Relaxed structures: NbIr7

One point defect at a time was put into NbIr7: Nb vacancy; Ir vacancy (next to 10 Ir and 2 Nb). The perfect cell has 32 atoms. Its lattice was held, and the atoms relaxed.

NbIr7 (Fm-3m), relaxed in PBEsol (Quantum ESPRESSO):
{"group": "Fm-3m", "cell": {"a": 7.711}, "sites": [["Ir", "4b", 0, 0, 0.5], ["Ir", "24d", 0, 0.25, 0.25], ["Nb", "4a", 0, 0, 0]]}

A neutral Nb vacancy in NbIr7 (Fm-3m), 32-atom cell, relaxed in r2SCAN (our DFT code):
{"group": "Pm-3m", "cell": {"a": 7.745}, "sites": [["Ir", "1b", 0.5, 0.5, 0.5], ["Ir", "3d", 0, 0, 0.5], ["Ir", "12i", 0, 0.2485, 0.2485], ["Ir", "12j", 0.2503, 0.2503, 0.5], ["Nb", "3c", 0, 0.5, 0.5]]}

A neutral Nb vacancy in NbIr7 (Fm-3m), 32-atom cell, relaxed in PBEsol (Quantum ESPRESSO):
{"group": "Pm-3m", "cell": {"a": 7.711}, "sites": [["Ir", "1b", 0.5, 0.5, 0.5], ["Ir", "3d", 0, 0, 0.5], ["Ir", "12i", 0, 0.2484, 0.2484], ["Ir", "12j", 0.2502, 0.2502, 0.5], ["Nb", "3c", 0, 0.5, 0.5]]}

A neutral Ir vacancy (next to 10 Ir and 2 Nb) in NbIr7 (Fm-3m), 32-atom cell, relaxed in r2SCAN (our DFT code):
{"group": "Cmmm", "cell": {"a": 10.953, "b": 10.953, "c": 7.745}, "sites": [["Ir", "2b", 0, 0.5, 0], ["Ir", "2c", 0, 0.5, 0.5], ["Ir", "2d", 0, 0, 0.5], ["Ir", "4e", 0.25, 0.25, 0], ["Ir", "4f", 0.25, 0.25, 0.5], ["Ir", "4g", 0.2464, 0, 0], ["Ir", "4j", 0, 0.2493, 0.5], ["Ir", "16r", 0.1241, 0.1252, 0.2505], ["Ir", "16r", 0.1254, 0.3761, 0.2499], ["Nb", "4h", 0.2483, 0.5, 0.5], ["Nb", "4i", 0, 0.2399, 0]]}

A neutral Ir vacancy (next to 10 Ir and 2 Nb) in NbIr7 (Fm-3m), 32-atom cell, relaxed in PBEsol (Quantum ESPRESSO):
{"group": "Cmmm", "cell": {"a": 10.906, "b": 10.906, "c": 7.711}, "sites": [["Ir", "2b", 0, 0.5, 0], ["Ir", "2c", 0, 0.5, 0.5], ["Ir", "2d", 0, 0, 0.5], ["Ir", "4e", 0.25, 0.25, 0], ["Ir", "4f", 0.25, 0.25, 0.5], ["Ir", "4g", 0.2463, 0, 0], ["Ir", "4j", 0, 0.2495, 0.5], ["Ir", "16r", 0.1242, 0.125, 0.2503], ["Ir", "16r", 0.1253, 0.3759, 0.2498], ["Nb", "4h", 0.2487, 0.5, 0.5], ["Nb", "4i", 0, 0.2411, 0]]}
